Relaxed structures: Ca2TiSiO6

A uniaxial stress strained Ca2TiSiO6 along [001]. Positive strain is tensile. The atoms and the rest of the lattice relaxed, so that the only stress is the imposed one.

Ca2TiSiO6 (Fm-3m), unstable to distortion according to a learned potential, relaxed in PBE (VASP):
{"group": "Fm-3m", "cell": {"a": 7.484}, "sites": [["Ca", "8c", 0.25, 0.25, 0.25], ["O", "24e", 0, 0, 0.2396], ["Si", "4a", 0, 0, 0], ["Ti", "4b", 0, 0, 0.5]]}

Ca2TiSiO6 (Fm-3m), -1.2% uniaxial strain along [001], relaxed in PBE (VASP):
{"group": "I4/mmm", "cell": {"a": 5.31, "c": 7.395}, "sites": [["Ca", "4d", 0, 0.5, 0.25], ["O", "4e", 0, 0, 0.2395], ["O", "8h", 0.2397, 0.2397, 0], ["Si", "2a", 0, 0, 0], ["Ti", "2b", 0, 0, 0.5]]}

Ca2TiSiO6 (Fm-3m), +1.2% uniaxial strain along [001], relaxed in PBE (VASP):
{"group": "I4/mmm", "cell": {"a": 5.276, "c": 7.574}, "sites": [["Ca", "4d", 0, 0.5, 0.25], ["O", "4e", 0, 0, 0.2398], ["O", "8h", 0.2395, 0.2395, 0], ["Si", "2a", 0, 0, 0], ["Ti", "2b", 0, 0, 0.5]]}

Ca2TiSiO6 (Fm-3m), +2.4% uniaxial strain along [001], relaxed in PBE (VASP):
{"group": "I4/mmm", "cell": {"a": 5.26, "c": 7.664}, "sites": [["Ca", "4d", 0, 0.5, 0.25], ["O", "4e", 0, 0, 0.2399], ["O", "8h", 0.2395, 0.2395, 0], ["Si", "2a", 0, 0, 0], ["Ti", "2b", 0, 0, 0.5]]}

Ca2TiSiO6 (Fm-3m), +2.4% uniaxial strain along [001], other dimensions held, relaxed in PBE (VASP):
{"group": "I4/mmm", "cell": {"a": 5.292, "c": 7.664}, "sites": [["Ca", "4d", 0, 0.5, 0.25], ["O", "4e", 0, 0, 0.2399], ["O", "8h", 0.2395, 0.2395, 0], ["Si", "2a", 0, 0, 0], ["Ti", "2b", 0, 0, 0.5]]}
